Relaxed structures: MgZn6O7

One point defect at a time was put into MgZn6O7: Zn vacancy (site 1 of 6); Zn vacancy (site 3 of 6); Zn vacancy (site 5 of 6). The perfect cell has 42 atoms. Its lattice was held, and the atoms relaxed.

A neutral Zn vacancy (site 1 of 6) in MgZn6O7 (R3m), 42-atom cell, spin-polarized, relaxed in r2SCAN:
41
Lattice="0 5.5802 0 4.8326 -2.7901 0 -1.6109 -0.93 -18.3777" pbc="T T T"
Zn 1.611 -0.93 -18.341
Zn 0 1.86 -18.341
O 1.611 -0.93 -16.382
O 0 1.86 -16.382
O 3.222 1.86 -16.229
Zn -0.017 -0.01 -15.767
Zn 3.222 0.02 -15.766
Zn 1.628 2.78 -15.766
O 0.012 0.007 -13.771
O 3.222 -0.015 -13.77
O 1.598 2.797 -13.77
Zn 3.222 -1.872 -13.134
Zn 1.621 0.936 -13.134
Zn -0.01 3.726 -13.134
O 3.222 -1.862 -11.16
O 1.612 0.931 -11.16
O -0.002 3.721 -11.16
Zn 1.611 -0.93 -10.5
Zn 0 1.86 -10.5
Zn 3.221 1.86 -10.494
O 1.611 -0.93 -8.53
O 0 1.861 -8.53
O 3.221 1.86 -8.527
Mg 0.001 0 -7.907
Mg 3.222 -0.001 -7.904
Mg 1.61 2.791 -7.904
O 0 0 -5.94
O 3.222 0 -5.934
O 1.611 2.79 -5.934
Zn 3.223 -1.861 -5.254
Zn 1.61 0.929 -5.254
Zn 0 3.722 -5.254
O 3.23 -1.865 -3.295
O 1.603 0.926 -3.295
O 0 3.729 -3.295
Zn 1.599 -0.924 -2.6
Zn 0 1.847 -2.6
Zn 3.233 1.867 -2.6
O 1.82 -1.05 -0.705
O 3.013 1.739 -0.705
O 0 2.101 -0.705

A neutral Zn vacancy (site 1 of 6) in MgZn6O7 (R3m), 42-atom cell, spin-polarized, relaxed in PBEsol:
41
Lattice="0 5.5787 0 4.8313 -2.7894 0 -1.6104 -0.9298 -18.3589" pbc="T T T"
Zn 1.61 -0.93 -18.331
Zn 0 1.859 -18.331
O 1.611 -0.93 -16.366
O 0 1.86 -16.366
O 3.221 1.86 -16.213
Zn -0.019 -0.011 -15.755
Zn 3.221 0.022 -15.754
Zn 1.63 2.778 -15.754
O 0.014 0.008 -13.757
O 3.221 -0.016 -13.756
O 1.597 2.797 -13.756
Zn 3.221 -1.873 -13.125
Zn 1.622 0.937 -13.124
Zn -0.012 3.726 -13.125
O 3.221 -1.862 -11.15
O 1.612 0.931 -11.151
O -0.002 3.721 -11.15
Zn 1.611 -0.93 -10.492
Zn 0 1.86 -10.492
Zn 3.22 1.859 -10.485
O 1.611 -0.93 -8.527
O 0 1.86 -8.527
O 3.22 1.859 -8.522
Mg 0.001 0.001 -7.902
Mg 3.221 -0.001 -7.897
Mg 1.61 2.79 -7.897
O 0 0 -5.927
O 3.221 0 -5.921
O 1.61 2.79 -5.921
Zn 3.223 -1.861 -5.244
Zn 1.609 0.929 -5.244
Zn 0 3.721 -5.244
O 3.23 -1.865 -3.288
O 1.602 0.925 -3.288
O 0 3.729 -3.288
Zn 1.599 -0.923 -2.591
Zn 0 1.846 -2.591
Zn 3.232 1.866 -2.59
O 1.813 -1.047 -0.702
O 3.018 1.742 -0.702
O 0 2.094 -0.702

A neutral Zn vacancy (site 3 of 6) in MgZn6O7 (R3m), 42-atom cell, spin-polarized, relaxed in r2SCAN:
41
Lattice="0 5.5802 0 4.8326 -2.7901 0 -1.6109 -0.93 -18.3777" pbc="T T T"
O 1.611 -0.932 -16.412
O 0.001 1.861 -16.412
O 3.22 1.861 -16.412
Zn 0 0 -15.763
Zn 3.222 0.001 -15.763
Zn 1.61 2.79 -15.756
O 0.001 -0.001 -13.798
O 3.222 0.001 -13.798
O 1.61 2.789 -13.794
Zn 3.223 -1.86 -13.138
Zn 1.611 0.929 -13.13
Zn -0.001 3.721 -13.13
O 3.222 -1.86 -11.182
O 1.611 0.93 -11.173
O 0 3.72 -11.173
Zn 1.614 -0.932 -10.496
Zn -0.003 1.858 -10.496
Zn 3.222 1.864 -10.496
O 1.62 -0.935 -8.545
O -0.009 1.855 -8.545
O 3.222 1.871 -8.545
Mg 0.005 -0.002 -7.896
Mg 3.222 0.005 -7.896
Mg 1.607 2.788 -7.896
O 0.241 -0.139 -5.959
O 3.222 0.278 -5.959
O 1.369 2.651 -5.959
Zn 1.611 0.93 -5.203
Zn 0 3.72 -5.203
O 1.611 0.93 -3.239
O 0 3.72 -3.239
O 3.222 -1.86 -3.089
Zn 1.629 -0.941 -2.636
Zn -0.018 1.85 -2.637
Zn 3.222 1.881 -2.636
O 1.598 -0.923 -0.636
O 3.222 1.845 -0.636
O 0.012 1.867 -0.637
Zn 4.822 -2.784 -0.008
Zn 3.222 -0.012 -0.008
Zn 1.621 2.796 -0.008

A neutral Zn vacancy (site 3 of 6) in MgZn6O7 (R3m), 42-atom cell, spin-polarized, relaxed in PBEsol:
41
Lattice="0 5.5787 0 4.8313 -2.7894 0 -1.6104 -0.9298 -18.3589" pbc="T T T"
O 1.611 -0.932 -16.394
O 0.001 1.86 -16.394
O 3.219 1.861 -16.394
Zn 0 0 -15.748
Zn 3.221 0.001 -15.748
Zn 1.61 2.789 -15.74
O 0.001 -0.001 -13.785
O 3.221 0.001 -13.785
O 1.609 2.789 -13.78
Zn 3.222 -1.859 -13.126
Zn 1.61 0.929 -13.119
Zn -0.001 3.72 -13.119
O 3.221 -1.859 -11.174
O 1.61 0.93 -11.164
O 0 3.719 -11.164
Zn 1.614 -0.932 -10.486
Zn -0.003 1.858 -10.486
Zn 3.221 1.863 -10.486
O 1.62 -0.935 -8.542
O -0.009 1.854 -8.542
O 3.221 1.871 -8.542
Mg 0.005 -0.003 -7.886
Mg 3.221 0.005 -7.886
Mg 1.606 2.787 -7.886
O 0.236 -0.136 -5.947
O 3.221 0.273 -5.947
O 1.374 2.653 -5.947
Zn 1.611 0.93 -5.201
Zn 0 3.719 -5.201
O 1.611 0.93 -3.232
O 0 3.719 -3.232
O 3.221 -1.86 -3.083
Zn 1.63 -0.941 -2.633
Zn -0.019 1.848 -2.634
Zn 3.221 1.882 -2.633
O 1.597 -0.922 -0.632
O 3.221 1.844 -0.632
O 0.013 1.867 -0.633
Zn 4.82 -2.783 -0.009
Zn 3.221 -0.013 -0.009
Zn 1.622 2.796 -0.009

A neutral Zn vacancy (site 5 of 6) in MgZn6O7 (R3m), 42-atom cell, spin-polarized, relaxed in r2SCAN:
41
Lattice="0 5.5802 0 4.8326 -2.7901 0 -1.6109 -0.93 -18.3777" pbc="T T T"
O 1.619 -0.935 -16.423
O -0.008 1.855 -16.423
O 3.222 1.87 -16.423
Zn -0.011 0.006 -15.726
Zn 3.222 -0.013 -15.726
Zn 1.622 2.797 -15.726
O 0.216 -0.124 -13.835
O 3.222 0.249 -13.835
O 1.395 2.665 -13.835
Zn 1.611 0.93 -13.08
Zn 0 3.72 -13.08
O 1.611 0.93 -11.132
O 0 3.72 -11.132
O 3.222 -1.86 -10.986
Zn 1.626 -0.939 -10.496
Zn -0.015 1.851 -10.497
Zn 3.222 1.878 -10.496
O 1.602 -0.925 -8.507
O 3.222 1.849 -8.507
O 0.009 1.865 -8.508
Mg -0.005 0.003 -7.907
Mg 3.222 -0.006 -7.907
Mg 1.616 2.793 -7.907
O -0.001 0.001 -5.926
O 3.222 -0.002 -5.926
O 1.612 2.791 -5.926
Zn 3.221 -1.86 -5.258
Zn 1.611 0.93 -5.264
Zn 0 3.72 -5.264
O 3.221 -1.861 -3.286
O 1.611 0.929 -3.29
O 0 3.721 -3.29
Zn 1.61 -0.93 -2.636
Zn 0 1.86 -2.64
Zn 3.221 1.859 -2.636
O 1.611 -0.93 -0.665
O 0 1.86 -0.671
O 3.222 1.86 -0.665
Zn 0 0.002 -0.006
Zn 3.223 -0.001 -0.006
Zn 1.609 2.789 -0.006

A neutral Zn vacancy (site 5 of 6) in MgZn6O7 (R3m), 42-atom cell, spin-polarized, relaxed in PBEsol:
41
Lattice="0 5.5787 0 4.8313 -2.7894 0 -1.6104 -0.9298 -18.3589" pbc="T T T"
O 1.62 -0.936 -16.407
O -0.01 1.854 -16.407
O 3.221 1.871 -16.407
Zn -0.011 0.006 -15.706
Zn 3.221 -0.013 -15.706
Zn 1.621 2.796 -15.706
O 0.213 -0.123 -13.822
O 3.221 0.245 -13.822
O 1.398 2.667 -13.822
Zn 1.61 0.93 -13.076
Zn 0 3.719 -13.076
O 1.611 0.93 -11.123
O 0 3.719 -11.123
O 3.221 -1.859 -10.985
Zn 1.631 -0.941 -10.489
Zn -0.02 1.848 -10.49
Zn 3.221 1.883 -10.489
O 1.6 -0.924 -8.503
O 3.221 1.848 -8.503
O 0.011 1.866 -8.503
Mg -0.006 0.004 -7.901
Mg 3.221 -0.007 -7.901
Mg 1.617 2.793 -7.901
O -0.001 0.001 -5.912
O 3.221 -0.002 -5.912
O 1.612 2.79 -5.912
Zn 3.221 -1.86 -5.25
Zn 1.611 0.93 -5.256
Zn 0 3.72 -5.256
O 3.22 -1.86 -3.279
O 1.611 0.929 -3.283
O 0 3.72 -3.283
Zn 1.609 -0.929 -2.632
Zn 0.001 1.86 -2.637
Zn 3.221 1.858 -2.632
O 1.61 -0.93 -0.662
O 0 1.86 -0.669
O 3.221 1.859 -0.662
Zn 0 0.002 -0.004
Zn 3.223 -0.002 -0.004
Zn 1.608 2.788 -0.004
